BaSnZr2O6 (Pmm2)

This crystal was derived from SrPbZr2O6 (Pmm2; itself made from PbTiO3 by substitution) by replacing Pb by Sn, then replacing Sr by Ba.

How was it computed?
Structure relaxed by PBE in the program Quantum ESPRESSO. Also run on that structure: the hybrid HSE06@PBE (GPAW) and LDA (VASP). Relaxed separately: the machine-learned potential MACE-MPA-0.

Computing times, on virtual CPUs of a shared server
Method | k-points | One run
PBE (Quantum ESPRESSO) | 6×3×6 | 2.7 min on 6 CPUs
LDA (VASP) | 6×3×6 | not given
HSE06@PBE (GPAW) | 3×2×3 | not given
MACE-MPA-0 | n/a | under 1 s on 1 CPU
One run is the wall time to compute the 10-atom cell from scratch, at fixed geometry with those k-points, plus any analysis of its bands, orbitals and charges, which differs between methods.

The HSE06@PBE k-mesh misses a band edge, which was reached by a step of 0.61 eV along the PBE bands.

Where are the atoms?
The crystal is orthorhombic (Pmm2). Its primitive cell in extended XYZ format, in Å:
10
Lattice="4.196 0 0 0 8.3948 0 0 0 4.2748" pbc="T T T"
O 2.098 0 2.288
O 0 1.98 2.16
O 2.098 2.247 4.181
O 2.098 4.197 2.036
O 0 6.414 2.16
O 2.098 6.148 4.181
Ba 0 4.197 4.03
Zr 2.098 2.099 1.889
Zr 2.098 6.295 1.889
Sn 0 0 3.484

Sn has 4 O at 2.38 to 2.41 Å.

What does the calculation predict?
Property | Method and value
Band gap (eV) | PBE gives 2.93, HSE06@PBE gives 4.34, LDA gives 2.82
Formation energy (eV/atom) | PBE gives −2.831, MACE-MPA-0 gives −2.969
Volume per atom (Å³) | PBE gives 15.06, MACE-MPA-0 gives 15.37
Bulk modulus (GPa) | MACE-MPA-0 gives 132
Harmonic-mean electron mass (m_e) | LDA gives 0.756

In PBE the gap is indirect; the valence edge is mainly O p and Sn s; the conduction edge is mainly Zr d.

What is known of its stability?
At 0 K, MACE-MPA-0 finds no imaginary vibration in a supercell of 40 atoms.